Relaxed structures: Ag5Pb2O6

One point defect at a time was put into Ag5Pb2O6: Pb-on-Ag antisite (3-fold site); Ag-on-Pb antisite; N interstitial. The perfect cell has 26 atoms. Its lattice was held, and the atoms relaxed.

A neutral Pb-on-Ag antisite (3-fold site) in Ag5Pb2O6 (P-31m), 26-atom cell, relaxed in r2SCAN:
{"group": "P31m", "cell": {"a": 5.946, "c": 12.936}, "sites": [["Ag", "1a", 0, 0, 0.3966], ["Ag", "1a", 0, 0, 0.6163], ["Ag", "1a", 0, 0, 0.8506], ["Ag", "3c", 0, 0.494, 0.9996], ["Ag", "3c", 0, 0.505, 0.5035], ["O", "3c", 0, 0.3646, 0.1539], ["O", "3c", 0, 0.3768, 0.6561], ["O", "3c", 0, 0.6182, 0.8476], ["O", "3c", 0, 0.6265, 0.3503], ["Pb", "1a", 0, 0, 0.089], ["Pb", "2b", "1/3", "2/3", 0.2568], ["Pb", "2b", "1/3", "2/3", 0.7503]]}

A neutral Pb-on-Ag antisite (3-fold site) in Ag5Pb2O6 (P-31m), 26-atom cell, relaxed in PBEsol:
{"group": "P31m", "cell": {"a": 5.915, "c": 12.853}, "sites": [["Ag", "1a", 0, 0, 0.4033], ["Ag", "1a", 0, 0, 0.6205], ["Ag", "1a", 0, 0, 0.8552], ["Ag", "3c", 0, 0.4963, 0.9992], ["Ag", "3c", 0, 0.5049, 0.5026], ["O", "3c", 0, 0.369, 0.1523], ["O", "3c", 0, 0.3753, 0.6538], ["O", "3c", 0, 0.6213, 0.8481], ["O", "3c", 0, 0.6309, 0.351], ["Pb", "1a", 0, 0, 0.0873], ["Pb", "2b", "1/3", "2/3", 0.2567], ["Pb", "2b", "1/3", "2/3", 0.7496]]}

A neutral Ag-on-Pb antisite in Ag5Pb2O6 (P-31m), 26-atom cell, relaxed in r2SCAN:
26
Lattice="5.9459 0 0 -2.973 5.1493 0 0 0 12.9358" pbc="T T T"
Ag 2.939 0.042 0.096
Ag 4.373 2.623 0.092
Ag 0.166 0.03 1.669
O 1.715 3.494 1.81
O 2.329 0.216 2.136
O -1.091 2.021 2.069
Ag 3.143 1.828 3.25
Pb 0.119 3.515 3.25
O 1.34 1.929 4.365
O -1.78 3.214 4.432
O 0.899 4.908 4.691
Ag 0.097 0.148 4.832
Ag 1.495 2.544 6.405
Ag 4.446 2.496 6.409
Ag -0.055 5.065 6.524
Ag 2.863 5.101 7.805
O 4.706 1.909 8.462
O 1.74 3.141 8.47
O -0.852 5.104 8.495
Pb 2.868 1.669 9.718
Pb -0.11 3.383 9.718
O 1.009 1.879 10.941
O 3.995 3.141 10.975
O 0.606 5.105 10.967
Ag 2.865 5.098 11.631
Ag 1.374 2.589 12.913

A neutral Ag-on-Pb antisite in Ag5Pb2O6 (P-31m), 26-atom cell, relaxed in PBEsol:
26
Lattice="5.9149 0 0 -2.9575 5.1225 0 0 0 12.8534" pbc="T T T"
Ag 2.899 0.05 0.08
Ag 4.352 2.606 0.09
Ag 0.163 0.035 1.646
O 1.747 3.463 1.803
O -1.101 1.983 2.045
O 2.303 0.227 2.101
Ag 3.118 1.814 3.23
Pb 0.114 3.494 3.23
O 1.337 1.9 4.358
O -1.802 3.197 4.414
O 0.903 4.924 4.657
Ag 0.1 0.144 4.814
Ag 1.481 2.506 6.38
Ag 4.421 2.485 6.369
Ag -0.031 5.032 6.482
Ag 2.852 5.07 7.678
O 4.698 1.878 8.388
O 1.744 3.144 8.4
O -0.865 5.075 8.414
Pb 2.855 1.662 9.656
Pb -0.11 3.365 9.656
O 0.994 1.856 10.899
O 3.964 3.149 10.925
O 0.626 5.081 10.913
Ag 2.848 5.077 11.635
Ag 1.373 2.6 12.83

A neutral N interstitial in Ag5Pb2O6 (P-31m), 26-atom cell, relaxed in r2SCAN:
27
Lattice="5.9459 0 0 -2.973 5.1493 0 0 0 12.9358" pbc="T T T"
Ag 3.217 4.723 0.841
O 2.183 0.294 1.864
O 1.623 3.404 1.864
N 4.781 2.013 2.09
O 5.387 0.965 2.426
Pb 2.742 2.069 3.257
Pb -0.194 3.807 3.257
O 3.481 0.289 4.504
O 0.979 2.277 4.504
O 3.89 3.557 4.61
Ag 5.752 0.331 5.035
Ag 2.837 0.124 6.48
Ag 4.387 2.697 6.465
Ag 1.444 2.753 6.48
Ag 2.98 5.134 7.863
O 4.841 1.909 8.399
O 1.901 3.176 8.496
O -0.731 5.089 8.496
Pb 3.018 1.643 9.671
Pb 0.038 3.355 9.671
O 1.174 1.873 10.896
O 4.169 3.074 10.906
O 0.761 5.068 10.896
Ag 3.027 5.053 11.039
Ag 4.547 2.42 12.917
Ag 1.48 2.507 12.903
Ag 0.059 5.119 12.903

A neutral N interstitial in Ag5Pb2O6 (P-31m), 26-atom cell, relaxed in PBEsol:
27
Lattice="5.9149 0 0 -2.9575 5.1225 0 0 0 12.8534" pbc="T T T"
Ag 3.21 4.682 0.822
O 2.156 0.299 1.82
O 1.617 3.403 1.82
N 4.775 1.971 2.06
O 5.371 0.938 2.408
Pb 2.724 2.071 3.239
Pb -0.201 3.797 3.239
O 3.499 0.298 4.485
O 0.947 2.239 4.485
O 3.851 3.57 4.593
Ag 5.718 0.338 5.097
Ag 2.832 0.131 6.434
Ag 1.425 2.733 6.434
Ag 4.353 2.702 6.421
Ag 2.967 5.102 7.865
O 4.82 1.892 8.314
O 1.896 3.167 8.418
O -0.737 5.062 8.418
Pb 3.005 1.634 9.604
Pb 0.037 3.335 9.604
O 1.16 1.845 10.838
O 0.776 5.039 10.838
O 4.141 3.069 10.856
Ag 3.012 5.024 10.976
Ag 4.533 2.39 12.837
Ag 1.478 2.508 12.804
Ag 0.044 5.095 12.804
